Relaxed structures: In4PAs2Sb

One point defect at a time was put into In4PAs2Sb: As-on-P antisite; In-on-P antisite; Sb-on-P antisite. The perfect cell has 32 atoms. Its lattice was held, and the atoms relaxed.

A neutral As-on-P antisite in In4PAs2Sb (P-42m), 32-atom cell, relaxed in r2SCAN:
{"group": "I-42m", "cell": {"a": 12.349, "c": 12.331}, "sites": [["As", "2a", 0, 0, 0], ["As", "16j", 0.0002, 0.251, 0.2512], ["In", "8i", 0.1187, 0.1187, 0.3735], ["In", "8i", 0.1217, 0.1217, 0.8696], ["In", "16j", 0.1183, 0.3811, 0.1264], ["P", "2b", 0, 0, 0.5], ["P", "4c", 0, 0.5, 0], ["Sb", "8i", 0.2494, 0.2494, 0.5003]]}

A neutral As-on-P antisite in In4PAs2Sb (P-42m), 32-atom cell, relaxed in PBEsol:
{"group": "I-42m", "cell": {"a": 12.299, "c": 12.265}, "sites": [["As", "2a", 0, 0, 0], ["As", "16j", 0.0003, 0.251, 0.2512], ["In", "8i", 0.1185, 0.1185, 0.3736], ["In", "8i", 0.1217, 0.1217, 0.8695], ["In", "16j", 0.1182, 0.3812, 0.1264], ["P", "2b", 0, 0, 0.5], ["P", "4c", 0, 0.5, 0], ["Sb", "8i", 0.2494, 0.2494, 0.5004]]}

A neutral In-on-P antisite in In4PAs2Sb (P-42m), 32-atom cell, relaxed in r2SCAN:
{"group": "I-42m", "cell": {"a": 12.349, "c": 12.331}, "sites": [["As", "16j", 0.0009, 0.2547, 0.2591], ["In", "2a", 0, 0, 0], ["In", "8i", 0.121, 0.121, 0.8524], ["In", "8i", 0.1213, 0.1213, 0.3783], ["In", "16j", 0.1147, 0.3783, 0.1244], ["P", "2b", 0, 0, 0.5], ["P", "4c", 0, 0.5, 0], ["Sb", "8i", 0.2437, 0.2437, 0.9985]]}

A neutral In-on-P antisite in In4PAs2Sb (P-42m), 32-atom cell, relaxed in PBEsol:
{"group": "I-42m", "cell": {"a": 12.299, "c": 12.265}, "sites": [["As", "16j", 0.0012, 0.2547, 0.2591], ["In", "2a", 0, 0, 0], ["In", "8i", 0.1209, 0.1209, 0.8522], ["In", "8i", 0.1211, 0.1211, 0.3785], ["In", "16j", 0.1146, 0.3783, 0.1242], ["P", "2b", 0, 0, 0.5], ["P", "4c", 0, 0.5, 0], ["Sb", "8i", 0.2435, 0.2435, 0.9982]]}

A neutral Sb-on-P antisite in In4PAs2Sb (P-42m), 32-atom cell, relaxed in r2SCAN:
{"group": "I-42m", "cell": {"a": 12.349, "c": 12.331}, "sites": [["As", "16j", 0.0004, 0.253, 0.2537], ["In", "8i", 0.1181, 0.1181, 0.3741], ["In", "8i", 0.1277, 0.1277, 0.8623], ["In", "16j", 0.117, 0.3808, 0.1254], ["P", "2b", 0, 0, 0.5], ["P", "4c", 0, 0.5, 0], ["Sb", "2a", 0, 0, 0], ["Sb", "8i", 0.2483, 0.2483, 0.5006]]}

A neutral Sb-on-P antisite in In4PAs2Sb (P-42m), 32-atom cell, relaxed in PBEsol:
{"group": "I-42m", "cell": {"a": 12.299, "c": 12.265}, "sites": [["As", "16j", 0.0005, 0.253, 0.2538], ["In", "8i", 0.1179, 0.1179, 0.3742], ["In", "8i", 0.1277, 0.1277, 0.8621], ["In", "16j", 0.1168, 0.3809, 0.1253], ["P", "2b", 0, 0, 0.5], ["P", "4c", 0, 0.5, 0], ["Sb", "2a", 0, 0, 0], ["Sb", "8i", 0.2483, 0.2483, 0.5007]]}
